Relaxed structures: Ag4Zn

In Ag4Zn, every Zn atom was replaced by Al, Cu, Cd or Hg. Each began in the structure of Ag4Zn, and the atoms and the lattice relaxed within its symmetry.

Ag4Zn (Immm), relaxed in PBEsol (our DFT code):
{"group": "Immm", "cell": {"a": 2.834, "b": 3.974, "c": 14.321}, "sites": [["Ag", "4i", 0, 0, 0.1988], ["Ag", "4i", 0, 0, 0.4036], ["Zn", "2a", 0, 0, 0]]}

Ag4Zn (Immm), relaxed in BEEF-vdW (VASP):
{"group": "Immm", "cell": {"a": 2.925, "b": 4.136, "c": 14.824}, "sites": [["Ag", "4i", 0, 0, 0.199], ["Ag", "4i", 0, 0, 0.4033], ["Zn", "2a", 0, 0, 0]]}

Ag4Zn (Immm), relaxed in HSE06 (our DFT code):
{"group": "Immm", "cell": {"a": 2.883, "b": 4.065, "c": 14.609}, "sites": [["Ag", "4i", 0, 0, 0.1989], ["Ag", "4i", 0, 0, 0.4036], ["Zn", "2a", 0, 0, 0]]}

Ag4Zn (Immm), relaxed in LDA (SIESTA):
{"group": "Immm", "cell": {"a": 2.807, "b": 3.921, "c": 14.185}, "sites": [["Ag", "4i", 0, 0, 0.1987], ["Ag", "4i", 0, 0, 0.4038], ["Zn", "2a", 0, 0, 0]]}

Ag4Al (Immm), relaxed in HSE06 (our DFT code):
{"group": "Immm", "cell": {"a": 2.942, "b": 3.977, "c": 14.673}, "sites": [["Ag", "4i", 0, 0, 0.1988], ["Ag", "4i", 0, 0, 0.4042], ["Al", "2a", 0, 0, 0]]}

Ag4Cu (Immm), relaxed in HSE06 (our DFT code):
{"group": "Immm", "cell": {"a": 2.933, "b": 3.907, "c": 14.555}, "sites": [["Ag", "4i", 0, 0, 0.1974], ["Ag", "4i", 0, 0, 0.4054], ["Cu", "2a", 0, 0, 0]]}

Ag4Cd (Immm), relaxed in r2SCAN (our DFT code):
{"group": "Immm", "cell": {"a": 2.922, "b": 4.146, "c": 14.714}, "sites": [["Ag", "4i", 0, 0, 0.2013], ["Ag", "4i", 0, 0, 0.3978], ["Cd", "2a", 0, 0, 0]]}

Ag4Cd (Immm), relaxed in PBEsol (our DFT code):
{"group": "Immm", "cell": {"a": 2.893, "b": 4.094, "c": 14.52}, "sites": [["Ag", "4i", 0, 0, 0.2013], ["Ag", "4i", 0, 0, 0.3979], ["Cd", "2a", 0, 0, 0]]}

Ag4Cd (Immm), relaxed in HSE06 (our DFT code):
{"group": "Immm", "cell": {"a": 2.956, "b": 4.16, "c": 14.856}, "sites": [["Ag", "4i", 0, 0, 0.2013], ["Ag", "4i", 0, 0, 0.3979], ["Cd", "2a", 0, 0, 0]]}

Ag4Hg (Immm), relaxed in r2SCAN (our DFT code):
{"group": "Immm", "cell": {"a": 2.926, "b": 4.167, "c": 14.877}, "sites": [["Ag", "4i", 0, 0, 0.2022], ["Ag", "4i", 0, 0, 0.395], ["Hg", "2a", 0, 0, 0]]}

Ag4Hg (Immm), relaxed in BEEF-vdW (VASP):
{"group": "Immm", "cell": {"a": 3.013, "b": 4.258, "c": 15.32}, "sites": [["Ag", "4i", 0, 0, 0.2024], ["Ag", "4i", 0, 0, 0.3939], ["Hg", "2a", 0, 0, 0]]}

Ag4Hg (Immm), relaxed in HSE06 (our DFT code):
{"group": "Immm", "cell": {"a": 2.949, "b": 4.205, "c": 14.9}, "sites": [["Ag", "4i", 0, 0, 0.2019], ["Ag", "4i", 0, 0, 0.3964], ["Hg", "2a", 0, 0, 0]]}

Ag4Hg (Immm), relaxed in LDA (SIESTA):
{"group": "Immm", "cell": {"a": 2.868, "b": 4.073, "c": 14.428}, "sites": [["Ag", "4i", 0, 0, 0.2017], ["Ag", "4i", 0, 0, 0.3966], ["Hg", "2a", 0, 0, 0]]}

Ag4Cd (Immm), held on the lattice of Ag4Zn, relaxed in r2SCAN (our DFT code):
{"group": "Immm", "cell": {"a": 2.859, "b": 4.015, "c": 14.504}, "sites": [["Ag", "4i", 0, 0, 0.2011], ["Ag", "4i", 0, 0, 0.3982], ["Cd", "2a", 0, 0, 0]]}

Ag4Cd (Immm), held on the lattice of Ag4Zn, relaxed in PBEsol (our DFT code):
{"group": "Immm", "cell": {"a": 2.834, "b": 3.974, "c": 14.321}, "sites": [["Ag", "4i", 0, 0, 0.2011], ["Ag", "4i", 0, 0, 0.3982], ["Cd", "2a", 0, 0, 0]]}

Ag4Cd (Immm), held on the lattice of Ag4Zn, relaxed in HSE06 (our DFT code):
{"group": "Immm", "cell": {"a": 2.883, "b": 4.065, "c": 14.609}, "sites": [["Ag", "4i", 0, 0, 0.2011], ["Ag", "4i", 0, 0, 0.3982], ["Cd", "2a", 0, 0, 0]]}
